Relaxed structures: PbMnAs2

In PbMnAs2 at 4 GPa, every Mn atom was replaced by Rh or Pt. Each began in the structure of PbMnAs2, and the atoms and the lattice relaxed at 4 GPa within its symmetry.

PbMnAs2 (R3m), at 4 GPa, spin-polarized, relaxed in PBEsol (VASP):
{"group": "R3m", "cell": {"a": 4.079, "c": 20.135}, "sites": [["As", "3a", 0, 0, 0.3547], ["As", "3a", 0, 0, 0.8942], ["Mn", "3a", 0, 0, 0.0086], ["Pb", "3a", 0, 0, 0.4925]]}

PbPtAs2 (R3m), at 4 GPa, relaxed in PBEsol (VASP):
{"group": "R3m", "cell": {"a": 3.985, "c": 21.605}, "sites": [["As", "3a", 0, 0, 0.3647], ["As", "3a", 0, 0, 0.8912], ["Pb", "3a", 0, 0, 0.493], ["Pt", "3a", 0, 0, 0.0011]]}
